Relaxed structures: La6MoO12

The amount of S in La6MoO12 was varied, by putting it in place of one O atom (next to 1 Mo) in cells of 57, 38 and 19 atoms. In each cell the atoms and the lattice relaxed.

S substituting for O (next to 1 Mo) in La6MoO12 (R-3), 2.78% S, relaxed in HSE06:
57
Lattice="0.0615 -0.0638 10.0126 10.1913 -0.0351 0.0637 -5.126 9.0647 -0.089" pbc="T T T"
La -2.383 6.425 0.129
La 1.571 7.927 0.123
La 0.843 3.654 0.266
O -0.835 8.109 0.524
O -1.348 4.295 0.697
O 2.087 5.685 0.734
O 1.136 1.22 1.026
O 5.579 7.47 1.006
O 8.66 0.301 1.164
O 4.046 1.857 2.251
O 6.673 2.728 2.258
O 4.573 4.66 2.326
O -2.165 6.383 2.501
O 1.31 7.838 2.456
O 0.761 3.959 2.639
La -0.948 8.445 2.847
La 2.242 5.674 3.143
La -1.603 4.162 3.152
Mo 5.089 3.056 3.333
La 1.528 1.909 3.512
La 5.867 6.699 3.494
La 7.798 0.373 3.618
O -3.063 8.757 3.901
O -0.827 2.054 4.03
O 3.653 7.292 4.066
O 5.661 1.632 4.437
O 3.534 3.351 4.381
O 6.244 4.321 4.362
S -0.277 7.591 5.362
O -0.995 4.609 5.705
O 1.692 5.388 5.757
O 1.401 1.723 5.904
O 5.876 6.937 5.934
O 8.11 0.25 6.072
La -2.837 8.691 6.34
La -0.796 2.224 6.477
La 3.519 7.067 6.486
La 6.697 4.878 6.837
La 5.976 0.79 6.905
La 2.844 3.373 6.854
Mo 0.136 5.64 6.896
O 3.758 1.231 7.407
O 7.259 2.688 7.41
O 4.364 5.042 7.402
O -1.444 6.157 7.744
O 0.571 4.102 7.811
O 1.152 6.881 7.836
O -3.514 8.665 8.828
O -0.481 1.461 8.972
O 3.999 7.748 8.954
O 5.972 0.865 9.286
O 3.054 3.286 9.31
O 6.488 4.662 9.301
La 3.563 1.05 9.771
La 4.306 5.264 9.84
La 7.489 2.549 9.87
Mo 5.111 8.96 9.986

S substituting for O (next to 1 Mo) in La6MoO12 (R-3), 2.78% S, relaxed in PBEsol:
57
Lattice="0.0576 -0.0632 9.9543 10.1331 -0.0263 0.0598 -5.0891 8.9932 -0.0867" pbc="T T T"
Mo 5.033 8.963 -0.024
La -2.371 6.385 0.123
La 1.574 7.87 0.118
La 0.837 3.626 0.253
O -0.808 8.043 0.517
O -1.343 4.274 0.698
O 2.074 5.635 0.727
O 1.144 1.218 1.034
O 5.55 7.393 1.014
O 8.574 0.322 1.153
O 3.999 1.841 2.218
O 6.661 2.695 2.252
O 4.541 4.654 2.301
O 1.311 7.772 2.445
O -2.144 6.347 2.488
O 0.75 3.932 2.619
La -0.929 8.4 2.83
La -1.586 4.138 3.14
La 2.241 5.624 3.134
Mo 5.062 3.042 3.313
La 1.531 1.898 3.491
La 5.836 6.656 3.469
La 7.743 0.391 3.586
O -3.036 8.678 3.89
O -0.812 2.045 4.011
O 3.635 7.254 4.039
O 6.214 4.292 4.348
O 5.606 1.578 4.421
O 3.475 3.34 4.353
S -0.267 7.516 5.308
O -1.014 4.562 5.668
O 1.707 5.352 5.713
O 1.401 1.7 5.872
O 5.836 6.881 5.894
O 8.071 0.262 6.027
La -2.806 8.602 6.316
La -0.783 2.212 6.447
La 3.496 7.017 6.45
La 2.83 3.347 6.808
La 6.668 4.843 6.8
Mo 0.133 5.617 6.844
La 5.943 0.758 6.863
O 3.737 1.214 7.361
O 7.215 2.656 7.367
O 4.348 5.01 7.363
O -1.463 6.15 7.699
O 0.582 4.063 7.763
O 1.157 6.891 7.78
O -3.461 8.582 8.779
O -0.477 1.483 8.914
O 3.969 7.682 8.892
O 5.923 0.867 9.237
O 6.457 4.622 9.243
O 3.04 3.27 9.251
La 3.541 1.046 9.72
La 7.457 2.521 9.815
La 4.285 5.236 9.785

S substituting for O (next to 1 Mo) in La6MoO12 (R-3), 2.78% S, relaxed in r2SCAN:
57
Lattice="0.0587 -0.0664 10.0351 10.2205 -0.0262 0.0609 -5.1327 9.0767 -0.0901" pbc="T T T"
Mo 5.076 9.047 -0.028
La -2.389 6.441 0.118
La 1.584 7.941 0.115
La 0.847 3.66 0.261
O -0.827 8.117 0.515
O -1.348 4.304 0.696
O 2.093 5.694 0.732
O 1.15 1.216 1.039
O 5.59 7.476 1.013
O 8.668 0.329 1.158
O 4.043 1.868 2.244
O 6.704 2.72 2.27
O 4.593 4.682 2.322
O -2.167 6.398 2.503
O 1.319 7.861 2.454
O 0.763 3.97 2.649
La -0.942 8.473 2.846
La -1.599 4.177 3.167
La 2.25 5.684 3.161
Mo 5.105 3.07 3.34
La 1.538 1.914 3.52
La 5.885 6.722 3.492
La 7.813 0.394 3.613
O -3.065 8.768 3.909
O -0.827 2.059 4.038
O 3.667 7.313 4.068
O 3.526 3.374 4.387
O 6.262 4.327 4.376
O 5.652 1.613 4.451
S -0.26 7.582 5.343
O -1.009 4.61 5.719
O 1.708 5.388 5.767
O 1.408 1.717 5.925
O 5.895 6.95 5.945
O 8.141 0.256 6.085
La -2.83 8.683 6.365
La -0.792 2.223 6.501
La 3.532 7.082 6.502
La 6.72 4.885 6.849
La 5.998 0.772 6.919
La 2.859 3.373 6.863
Mo 0.136 5.659 6.903
O 3.776 1.221 7.421
O 7.278 2.686 7.421
O 4.38 5.052 7.416
O 0.573 4.112 7.835
O -1.462 6.202 7.751
O 1.164 6.929 7.841
O -3.505 8.657 8.852
O -0.469 1.481 8.989
O 4.011 7.765 8.966
O 5.984 0.874 9.315
O 3.066 3.29 9.331
O 6.507 4.668 9.323
La 3.576 1.055 9.799
La 7.517 2.547 9.898
La 4.322 5.277 9.867

S substituting for O (next to 1 Mo) in La6MoO12 (R-3), 2.78% S, relaxed in r2SCAN+D3(BJ):
57
Lattice="0.0598 -0.0649 10.0035 10.1892 -0.0202 0.062 -5.1118 9.0421 -0.0894" pbc="T T T"
Mo 5.067 9.017 -0.025
La -2.38 6.422 0.112
La 1.587 7.913 0.113
La 0.845 3.647 0.261
O -0.812 8.084 0.507
O -1.342 4.293 0.696
O 2.086 5.67 0.731
O 1.151 1.207 1.042
O 5.572 7.445 1.016
O 8.64 0.341 1.157
O 4.027 1.869 2.232
O 6.691 2.705 2.271
O 4.581 4.673 2.312
O 1.321 7.837 2.445
O -2.155 6.379 2.495
O 0.758 3.959 2.643
La -0.935 8.447 2.832
La -1.591 4.167 3.161
La 2.239 5.669 3.158
Mo 5.089 3.065 3.331
La 1.537 1.907 3.512
La 5.867 6.704 3.48
La 7.785 0.406 3.601
O -3.049 8.729 3.901
O -0.819 2.054 4.028
O 3.657 7.294 4.053
O 5.625 1.608 4.447
O 3.51 3.375 4.374
O 6.246 4.317 4.368
S -0.235 7.549 5.308
O -1.009 4.596 5.7
O 1.707 5.365 5.749
O 1.413 1.705 5.912
O 5.877 6.927 5.927
O 8.123 0.264 6.067
La -2.805 8.636 6.349
La -0.782 2.213 6.486
La 3.524 7.06 6.482
La 2.855 3.362 6.842
La 6.702 4.867 6.827
La 5.981 0.764 6.9
Mo 0.136 5.647 6.879
O 3.765 1.215 7.397
O 7.258 2.675 7.402
O 4.373 5.036 7.395
O -1.463 6.202 7.715
O 0.57 4.105 7.814
O 1.163 6.919 7.815
O -3.483 8.615 8.825
O 4.004 7.741 8.933
O -0.456 1.483 8.96
O 5.964 0.877 9.292
O 3.061 3.286 9.3
O 6.494 4.652 9.294
La 3.567 1.055 9.769
La 4.314 5.262 9.839
La 7.5 2.539 9.873

S substituting for O (next to 1 Mo) in La6MoO12 (R-3), 4.17% S, relaxed in HSE06:
38
Lattice="5.1591 -3.1503 6.7764 -4.9948 -3.0864 6.6775 -0.0267 -6.0383 -6.6382" pbc="T T T"
O 2.035 -6.363 -2.605
O -0.847 -3.944 -2.606
O -1.407 -7.821 -2.539
O 1.354 -4.312 -0.727
O 0.822 -8.174 -0.631
O -2.085 -5.744 -0.624
La -1.578 -8.024 -0.159
La 2.248 -6.4 -0.168
La -0.823 -3.773 -0.146
Mo 0.131 -0.357 0.268
O 0.561 -1.916 1.151
O 3.733 -9.017 1.298
O -3.82 -8.283 1.25
O -0.999 -7.29 2.309
O 1.625 -6.414 2.302
O -0.499 -4.509 2.405
La -0.848 -9.782 3.024
La -2.857 -3.338 3.172
La 3.517 -5.01 3.252
Mo 0.042 -6.084 3.369
La -3.486 -7.203 3.56
La 0.866 -2.439 3.625
La 2.766 -8.78 3.724
O 1.233 -4.793 4.407
O 0.657 -7.519 4.495
O -1.476 -5.847 4.469
S -0.169 -10.636 5.572
O -3.345 -3.685 5.749
O 4.126 -4.531 5.861
La -2.179 -5.77 6.887
La 1.707 -4.196 6.875
La 0.921 -8.312 6.966
O -0.69 -4.052 7.329
O -1.28 -7.906 7.499
O 2.199 -6.422 7.514
O -1.977 -5.823 9.335
O 1.445 -4.329 9.26
O 0.924 -8.29 9.37

S substituting for O (next to 1 Mo) in La6MoO12 (R-3), 4.17% S, relaxed in PBEsol:
38
Lattice="5.1185 -3.0976 6.7405 -4.9762 -3.061 6.6459 -0.0399 -5.9791 -6.6122" pbc="T T T"
O 2.02 -6.314 -2.589
O -0.842 -3.907 -2.584
O -1.417 -7.718 -2.541
O 1.349 -4.293 -0.713
O 0.784 -8.09 -0.643
O -2.083 -5.679 -0.635
La -1.589 -7.937 -0.165
La 2.25 -6.372 -0.156
La -0.818 -3.741 -0.128
Mo 0.119 -0.318 0.252
O 0.56 -1.887 1.149
O -3.831 -8.12 1.236
O 3.637 -8.837 1.254
O -1.029 -7.219 2.274
O 1.62 -6.376 2.304
O -0.518 -4.411 2.378
La -0.862 -9.666 2.986
La 3.497 -4.939 3.244
La -2.812 -3.338 3.169
Mo 0.026 -6.01 3.362
La -3.476 -7.139 3.549
La 0.848 -2.394 3.592
La 2.705 -8.652 3.686
O -1.549 -5.743 4.421
O 1.201 -4.741 4.388
O 0.586 -7.46 4.5
S -0.163 -10.534 5.485
O -3.306 -3.648 5.729
O 4.068 -4.474 5.824
La -2.186 -5.716 6.843
La 1.686 -4.155 6.843
La 0.904 -8.272 6.958
O -0.686 -4.018 7.28
O -1.292 -7.846 7.471
O 2.162 -6.372 7.481
O 1.434 -4.273 9.202
O 0.88 -8.187 9.344
O -1.983 -5.753 9.275

S substituting for O (next to 1 Mo) in La6MoO12 (R-3), 4.17% S, relaxed in r2SCAN:
38
Lattice="5.165 -3.1355 6.796 -5.0149 -3.0948 6.6973 -0.0403 -6.0357 -6.6591" pbc="T T T"
O -1.428 -7.808 -2.556
O 2.032 -6.367 -2.611
O -0.856 -3.947 -2.609
O 1.356 -4.328 -0.713
O 0.8 -8.167 -0.635
O -2.097 -5.742 -0.629
La -1.598 -8.017 -0.16
La 2.265 -6.428 -0.151
La -0.826 -3.784 -0.125
Mo 0.125 -0.335 0.259
O -3.856 -8.238 1.25
O 0.553 -1.898 1.164
O 3.693 -8.941 1.27
O -1.027 -7.285 2.302
O 1.626 -6.439 2.325
O -0.507 -4.481 2.399
La -0.87 -9.768 3.016
La -2.856 -3.359 3.199
La 3.527 -4.993 3.276
Mo 0.028 -6.074 3.386
La -3.509 -7.213 3.577
La 0.858 -2.423 3.625
La 2.738 -8.747 3.718
O 1.213 -4.796 4.423
O 0.601 -7.521 4.53
O -1.534 -5.808 4.46
S -0.153 -10.645 5.539
O -3.348 -3.701 5.778
O 4.119 -4.52 5.877
La -2.196 -5.78 6.898
La 1.7 -4.201 6.892
La 0.915 -8.342 7.008
O -0.698 -4.062 7.337
O -1.293 -7.927 7.529
O 2.185 -6.431 7.541
O 1.445 -4.309 9.272
O 0.902 -8.277 9.419
O -1.996 -5.823 9.354

S substituting for O (next to 1 Mo) in La6MoO12 (R-3), 4.17% S, relaxed in r2SCAN+D3(BJ):
38
Lattice="5.1466 -3.1157 6.7771 -5.0024 -3.086 6.6776 -0.0472 -6.01 -6.6408" pbc="T T T"
O -1.433 -7.766 -2.556
O 2.021 -6.345 -2.601
O -0.853 -3.933 -2.598
O 1.352 -4.32 -0.703
O 0.784 -8.13 -0.635
O -2.093 -5.716 -0.631
La -1.602 -7.982 -0.163
La 2.266 -6.417 -0.144
La -0.824 -3.773 -0.118
Mo 0.12 -0.322 0.255
O 3.659 -8.865 1.249
O -3.86 -8.184 1.243
O 0.545 -1.881 1.166
O -1.037 -7.249 2.287
O 1.618 -6.426 2.327
O -0.506 -4.452 2.388
La -0.877 -9.72 2.999
La -2.85 -3.348 3.196
La 3.516 -4.964 3.274
Mo 0.02 -6.047 3.379
La -3.504 -7.187 3.572
La 0.851 -2.408 3.612
La 2.713 -8.694 3.702
O -1.548 -5.769 4.44
O 1.202 -4.778 4.412
O 0.572 -7.493 4.526
S -0.142 -10.606 5.498
O -3.336 -3.692 5.766
O 4.098 -4.493 5.86
La -2.193 -5.762 6.878
La 1.691 -4.186 6.869
La 0.909 -8.323 7
O -0.695 -4.05 7.309
O -1.295 -7.905 7.514
O 2.168 -6.41 7.523
O 1.44 -4.284 9.238
O -1.992 -5.797 9.324
O 0.888 -8.238 9.402

S substituting for O (next to 1 Mo) in La6MoO12 (R-3), 8.33% S, relaxed in HSE06:
19
Lattice="5.0212 2.9323 3.3876 -5.0466 3.1603 3.2227 0.1841 -6.3648 3.5492" pbc="T T T"
La 1.607 1.978 3.509
Mo -4.87 2.847 3.46
La -2.151 0.313 3.587
La 0.93 -2.477 3.71
O 1.959 -0.328 4.047
O -0.809 2.167 3.959
O -1.321 -1.87 4.161
O -4.333 1.368 4.377
O 1.373 -5.317 4.636
O 3.696 2.994 4.629
S 4.553 -1.729 5.722
O -1.024 4.773 5.675
O -3.247 -3.664 5.751
O 1.348 1.798 5.884
O -1.984 0.236 6.004
O 0.914 -2.317 6.076
La -0.888 2.396 6.338
La -1.464 -2.116 6.578
La 2.089 -0.341 6.555

S substituting for O (next to 1 Mo) in La6MoO12 (R-3), 8.33% S, relaxed in PBEsol:
19
Lattice="4.9975 2.9195 3.3635 -5.0098 3.1169 3.2062 0.1626 -6.3051 3.5269" pbc="T T T"
Mo -4.844 2.82 3.436
La 1.599 1.962 3.483
La -2.158 0.328 3.553
La 0.915 -2.468 3.682
O -0.787 2.151 3.935
O 1.95 -0.333 4.033
O -1.321 -1.857 4.131
O -4.325 1.318 4.376
O 1.346 -5.221 4.609
O 3.641 3.006 4.594
O -1.019 4.721 5.619
O -3.199 -3.674 5.734
S 4.536 -1.723 5.663
O 1.346 1.78 5.846
O 0.894 -2.293 6.042
O -1.967 0.237 5.963
La -0.877 2.374 6.304
La -1.461 -2.09 6.545
La 2.075 -0.341 6.527

S substituting for O (next to 1 Mo) in La6MoO12 (R-3), 8.33% S, relaxed in r2SCAN:
19
Lattice="5.0375 2.9433 3.3918 -5.0514 3.1504 3.2284 0.1703 -6.3736 3.562" pbc="T T T"
La 1.609 1.98 3.511
Mo -4.877 2.841 3.465
La -2.163 0.322 3.581
La 0.925 -2.489 3.716
O -0.803 2.17 3.963
O 1.956 -0.332 4.058
O -1.329 -1.882 4.167
O -4.355 1.349 4.404
O 3.692 3.019 4.632
O 1.363 -5.303 4.653
S 4.576 -1.745 5.716
O -1.016 4.769 5.672
O -3.234 -3.713 5.785
O 1.353 1.8 5.895
O -1.983 0.231 6.013
O 0.91 -2.318 6.097
La -0.888 2.393 6.353
La -1.467 -2.116 6.602
La 2.086 -0.343 6.586

S substituting for O (next to 1 Mo) in La6MoO12 (R-3), 8.33% S, relaxed in r2SCAN+D3(BJ):
19
Lattice="5.0232 2.9372 3.3797 -5.0298 3.1315 3.2168 0.162 -6.352 3.5535" pbc="T T T"
La 1.605 1.973 3.498
Mo -4.858 2.827 3.452
La -2.157 0.322 3.566
La 0.92 -2.489 3.705
O -0.794 2.161 3.949
O 1.943 -0.335 4.048
O -1.327 -1.882 4.153
O -4.346 1.334 4.396
O 1.35 -5.275 4.641
O 3.674 3.025 4.611
O -1.008 4.75 5.646
S 4.567 -1.745 5.688
O -3.218 -3.72 5.774
O 1.352 1.793 5.876
O -1.968 0.227 5.992
O 0.905 -2.313 6.082
La -0.883 2.383 6.332
La -1.462 -2.109 6.585
La 2.075 -0.344 6.571
